Relaxed structures: VPO5

A uniaxial stress strained VPO5 along [001]. Positive strain is tensile. Indices refer to the conventional cell of the ordered crystal (P42/mbc). The atoms and the rest of the lattice relaxed, so that the only stress is the imposed one.

VPO5 (P42/mbc), relaxed in r2SCAN (our DFT code):
{"group": "P4_2/mbc", "cell": {"a": 9.093, "c": 8.649}, "sites": [["O", "8h", 0.1908, 0.2472, 0.5], ["O", "16i", 0.0042, 0.6378, 0.149], ["O", "16i", 0.0969, 0.0992, 0.1495], ["P", "4b", 0, 0, 0.25], ["P", "4d", 0, 0.5, 0.25], ["V", "8h", 0.092, 0.2492, 0]]}

VPO5 (P42/mbc), relaxed in PBEsol (our DFT code):
{"group": "P4_2/mbc", "cell": {"a": 9.206, "c": 8.651}, "sites": [["O", "8h", 0.1931, 0.2514, 0.5], ["O", "16i", 0.0045, 0.637, 0.1488], ["O", "16i", 0.0923, 0.102, 0.1492], ["P", "4b", 0, 0, 0.25], ["P", "4d", 0, 0.5, 0.25], ["V", "8h", 0.0884, 0.2498, 0]]}

VPO5 (P42/mbc), relaxed in vdW-DF3-opt1 (Quantum ESPRESSO):
{"group": "P4_2/mbc", "cell": {"a": 8.944, "c": 8.689}, "sites": [["O", "8h", 0.1862, 0.2396, 0.5], ["O", "16i", 0.005, 0.641, 0.1484], ["O", "16i", 0.0951, 0.894, 0.3507], ["P", "4b", 0, 0, 0.25], ["P", "4d", 0, 0.5, 0.25], ["V", "8h", 0.0969, 0.2476, 0]]}

VPO5 (P42/mbc), relaxed in WC (SIESTA):
{"group": "P4_2/mbc", "cell": {"a": 8.959, "c": 8.671}, "sites": [["O", "8h", 0.1871, 0.2413, 0.5], ["O", "16i", 0.0059, 0.6417, 0.1483], ["O", "16i", 0.0955, 0.8935, 0.3508], ["P", "4b", 0, 0, 0.25], ["P", "4d", 0, 0.5, 0.25], ["V", "8h", 0.0955, 0.2474, 0]]}

VPO5 (P42/mbc), -1% uniaxial strain along [001], relaxed in r2SCAN (our DFT code):
{"group": "P4_2/mbc", "cell": {"a": 9.134, "c": 8.562}, "sites": [["O", "8h", 0.1906, 0.2475, 0.5], ["O", "16i", 0.0042, 0.6379, 0.1492], ["O", "16i", 0.0965, 0.0996, 0.1497], ["P", "4b", 0, 0, 0.25], ["P", "4d", 0, 0.5, 0.25], ["V", "8h", 0.0924, 0.2495, 0]]}

VPO5 (P42/mbc), -1% uniaxial strain along [001], relaxed in PBEsol (our DFT code):
{"group": "P4_2/mbc", "cell": {"a": 9.248, "c": 8.565}, "sites": [["O", "8h", 0.193, 0.2518, 0.5], ["O", "16i", 0.0045, 0.6371, 0.1491], ["O", "16i", 0.0919, 0.1024, 0.1495], ["P", "4b", 0, 0, 0.25], ["P", "4d", 0, 0.5, 0.25], ["V", "8h", 0.0887, 0.2501, 0]]}

VPO5 (P42/mbc), -1% uniaxial strain along [001], relaxed in WC (SIESTA):
{"group": "P4_2/mbc", "cell": {"a": 9.0, "c": 8.583}, "sites": [["O", "8h", 0.1869, 0.2416, 0.5], ["O", "16i", 0.0058, 0.6418, 0.1487], ["O", "16i", 0.096, 0.8938, 0.3504], ["P", "4b", 0, 0, 0.25], ["P", "4d", 0, 0.5, 0.25], ["V", "8h", 0.096, 0.2477, 0]]}

VPO5 (P42/mbc), +1% uniaxial strain along [001], relaxed in r2SCAN (our DFT code):
{"group": "P4_2/mbc", "cell": {"a": 9.052, "c": 8.735}, "sites": [["O", "8h", 0.1909, 0.2469, 0.5], ["O", "16i", 0.0043, 0.6377, 0.1487], ["O", "16i", 0.0972, 0.0988, 0.1493], ["P", "4b", 0, 0, 0.25], ["P", "4d", 0, 0.5, 0.25], ["V", "8h", 0.0916, 0.2489, 0]]}

VPO5 (P42/mbc), +1% uniaxial strain along [001], relaxed in PBEsol (our DFT code):
{"group": "P4_2/mbc", "cell": {"a": 9.163, "c": 8.738}, "sites": [["O", "8h", 0.1933, 0.2511, 0.5], ["O", "16i", 0.0046, 0.6369, 0.1485], ["O", "16i", 0.0927, 0.1016, 0.149], ["P", "4b", 0, 0, 0.25], ["P", "4d", 0, 0.5, 0.25], ["V", "8h", 0.088, 0.2496, 0]]}

VPO5 (P42/mbc), +1% uniaxial strain along [001], relaxed in WC (SIESTA):
{"group": "P4_2/mbc", "cell": {"a": 8.915, "c": 8.757}, "sites": [["O", "8h", 0.1872, 0.2409, 0.5], ["O", "16i", 0.006, 0.6416, 0.148], ["O", "16i", 0.095, 0.893, 0.3511], ["P", "4b", 0, 0, 0.25], ["P", "4d", 0, 0.5, 0.25], ["V", "8h", 0.0951, 0.2471, 0]]}

VPO5 (P42/mbc), +2% uniaxial strain along [001], relaxed in r2SCAN (our DFT code):
{"group": "P4_2/mbc", "cell": {"a": 9.012, "c": 8.822}, "sites": [["O", "8h", 0.191, 0.2466, 0.5], ["O", "16i", 0.0044, 0.6377, 0.1485], ["O", "16i", 0.0976, 0.0984, 0.1491], ["P", "4b", 0, 0, 0.25], ["P", "4d", 0, 0.5, 0.25], ["V", "8h", 0.0911, 0.2487, 0]]}

VPO5 (P42/mbc), +2% uniaxial strain along [001], relaxed in PBEsol (our DFT code):
{"group": "P4_2/mbc", "cell": {"a": 9.121, "c": 8.824}, "sites": [["O", "8h", 0.1934, 0.2507, 0.5], ["O", "16i", 0.0046, 0.6368, 0.1483], ["O", "16i", 0.0932, 0.1012, 0.1488], ["P", "4b", 0, 0, 0.25], ["P", "4d", 0, 0.5, 0.25], ["V", "8h", 0.0876, 0.2493, 0]]}

VPO5 (P42/mbc), +2% uniaxial strain along [001], relaxed in vdW-DF3-opt1 (Quantum ESPRESSO):
{"group": "P4_2/mbc", "cell": {"a": 8.864, "c": 8.862}, "sites": [["O", "8h", 0.1869, 0.2391, 0.5], ["O", "16i", 0.0051, 0.6408, 0.1479], ["O", "16i", 0.0942, 0.8932, 0.3511], ["P", "4b", 0, 0, 0.25], ["P", "4d", 0, 0.5, 0.25], ["V", "8h", 0.0958, 0.2469, 0]]}

VPO5 (P42/mbc), +2% uniaxial strain along [001], relaxed in WC (SIESTA):
{"group": "P4_2/mbc", "cell": {"a": 8.872, "c": 8.844}, "sites": [["O", "8h", 0.1875, 0.2405, 0.5], ["O", "16i", 0.0061, 0.6416, 0.1477], ["O", "16i", 0.0945, 0.8925, 0.3513], ["P", "4b", 0, 0, 0.25], ["P", "4d", 0, 0.5, 0.25], ["V", "8h", 0.0946, 0.2467, 0]]}

VPO5 (P42/mbc), +2% uniaxial strain along [001], other dimensions held, relaxed in r2SCAN (our DFT code):
{"group": "P4_2/mbc", "cell": {"a": 9.094, "c": 8.822}, "sites": [["O", "8h", 0.1929, 0.2497, 0.5], ["O", "16i", 0.0043, 0.6366, 0.1486], ["O", "16i", 0.0939, 0.1002, 0.1491], ["P", "4b", 0, 0, 0.25], ["P", "4d", 0, 0.5, 0.25], ["V", "8h", 0.0888, 0.2493, 0]]}

VPO5 (P42/mbc), +2% uniaxial strain along [001], other dimensions held, relaxed in PBEsol (our DFT code):
{"group": "P4_2/mbc", "cell": {"a": 9.206, "c": 8.824}, "sites": [["O", "8h", 0.1953, 0.254, 0.5], ["O", "16i", 0.0045, 0.6357, 0.1483], ["O", "16i", 0.0891, 0.1031, 0.1488], ["P", "4b", 0, 0, 0.25], ["P", "4d", 0, 0.5, 0.25], ["V", "8h", 0.0851, 0.2499, 0]]}

VPO5 (P42/mbc), +2% uniaxial strain along [001], other dimensions held, relaxed in WC (SIESTA):
{"group": "P4_2/mbc", "cell": {"a": 8.958, "c": 8.844}, "sites": [["O", "8h", 0.1891, 0.2436, 0.5], ["O", "16i", 0.006, 0.6405, 0.1479], ["O", "16i", 0.0964, 0.8961, 0.3514], ["P", "4b", 0, 0, 0.25], ["P", "4d", 0, 0.5, 0.25], ["V", "8h", 0.0924, 0.2474, 0]]}
